Relaxed structures: CuI

Films of CuI with (110) faces were cut to different thicknesses. Each has the bulk's composition, and bare surfaces. The in-plane lattice was held at the bulk's, and all atoms relaxed.

CuI (F-43m), relaxed in BLYP (SIESTA):
{"group": "F-43m", "cell": {"a": 6.305}, "sites": [["Cu", "4c", 0.25, 0.25, 0.25], ["I", "4a", 0, 0, 0]]}

The (110) surface of CuI (F-43m), 6.3 Å film, relaxed in BLYP (SIESTA):
6
Lattice="6.3052 0 0 0 4.4585 0 0 0 17.2028" pbc="T T F"
I 3.251 2.229 6.228
Cu 4.289 0 7.238
I 0.271 0 8.601
Cu 1.988 2.229 8.601
Cu 4.289 0 9.965
I 3.251 2.229 10.974

The (110) surface of CuI (F-43m), 8.4 Å film, relaxed in r2SCAN (our DFT code):
8
Lattice="6.0232 0 0 0 4.259 0 0 0 19.3043" pbc="T T F"
I 3.063 2.13 6.292
Cu 4.096 0 7.175
Cu 1.725 2.13 8.499
I 0.151 0 8.621
I 3.162 2.13 10.683
Cu 4.737 0 10.805
Cu 1.084 2.13 12.129
I 0.051 0 13.013

The (110) surface of CuI (F-43m), 8.4 Å film, relaxed in PBEsol (our DFT code):
8
Lattice="5.9393 0 0 0 4.1997 0 0 0 19.3043" pbc="T T F"
I 3.018 2.1 6.327
Cu 4.027 0 7.232
Cu 1.705 2.1 8.515
I 0.159 0 8.64
I 3.128 2.1 10.664
Cu 4.675 0 10.79
Cu 1.057 2.1 12.072
I 0.048 0 12.978

The (110) surface of CuI (F-43m), 8.4 Å film, relaxed in BLYP (SIESTA):
8
Lattice="6.3052 0 0 0 4.4585 0 0 0 19.3043" pbc="T T F"
I 3.206 2.229 6.147
Cu 4.365 0 6.952
Cu 1.751 2.229 8.412
I 0.136 0 8.59
I 3.289 2.229 10.714
Cu 4.904 0 10.893
Cu 1.212 2.229 12.352
I 0.053 0 13.157

The (110) surface of CuI (F-43m), 10.5 Å film, relaxed in r2SCAN (our DFT code):
10
Lattice="6.0232 0 0 0 4.259 0 0 0 21.4057" pbc="T T F"
I 3.038 2.13 6.294
Cu 4.059 0 7.186
Cu 1.699 2.13 8.498
I 0.136 0 8.592
Cu 4.624 0 10.703
I 3.111 2.13 10.703
I 0.136 0 12.813
Cu 1.699 2.13 12.908
Cu 4.059 0 14.22
I 3.038 2.13 15.111

The (110) surface of CuI (F-43m), 10.5 Å film, relaxed in PBEsol (our DFT code):
10
Lattice="5.9393 0 0 0 4.1997 0 0 0 21.4057" pbc="T T F"
I 2.996 2.1 6.346
Cu 3.975 0 7.282
Cu 1.686 2.1 8.529
I 0.146 0 8.625
Cu 4.564 0 10.703
I 3.075 2.1 10.703
I 0.146 0 12.78
Cu 1.686 2.1 12.876
Cu 3.975 0 14.124
I 2.996 2.1 15.06

The (110) surface of CuI (F-43m), 10.5 Å film, relaxed in BLYP (SIESTA):
10
Lattice="6.3052 0 0 0 4.4585 0 0 0 21.4057" pbc="T T F"
I 3.171 2.229 6.104
Cu 4.332 0 6.894
Cu 1.737 2.229 8.389
I 0.127 0 8.496
Cu 4.827 0 10.703
I 3.237 2.229 10.703
I 0.127 0 12.91
Cu 1.737 2.229 13.017
Cu 4.332 0 14.512
I 3.171 2.229 15.301

The (110) surface of CuI (F-43m), 12.6 Å film, relaxed in r2SCAN (our DFT code):
12
Lattice="6.0232 0 0 0 4.259 0 0 0 23.5071" pbc="T T F"
I 3.029 2.13 6.275
Cu 4.044 0 7.179
Cu 1.686 2.13 8.472
I 0.121 0 8.588
Cu 4.596 0 10.681
I 3.088 2.13 10.679
I 0.076 0 12.828
Cu 1.584 2.13 12.826
I 3.133 2.13 14.919
Cu 4.697 0 15.035
Cu 1.032 2.13 16.328
I 0.017 0 17.232

The (110) surface of CuI (F-43m), 12.6 Å film, relaxed in PBEsol (our DFT code):
12
Lattice="5.9393 0 0 0 4.1997 0 0 0 23.5071" pbc="T T F"
I 2.99 2.1 6.345
Cu 3.956 0 7.3
Cu 1.677 2.1 8.521
I 0.134 0 8.637
Cu 4.53 0 10.685
I 3.046 2.1 10.701
I 0.076 0 12.806
Cu 1.561 2.1 12.822
I 3.104 2.1 14.87
Cu 4.646 0 14.986
Cu 0.986 2.1 16.207
I 0.021 0 17.163

The (110) surface of CuI (F-43m), 12.6 Å film, relaxed in BLYP (SIESTA):
12
Lattice="6.3052 0 0 0 4.4585 0 0 0 23.5071" pbc="T T F"
I 3.164 2.229 6.034
Cu 4.323 0 6.834
Cu 1.713 2.229 8.304
I 0.108 0 8.45
I 3.225 2.229 10.612
Cu 4.807 0 10.669
Cu 1.654 2.229 12.838
I 0.073 0 12.895
I 3.26 2.229 15.057
Cu 4.865 0 15.203
Cu 1.17 2.229 16.673
I 0.012 0 17.473
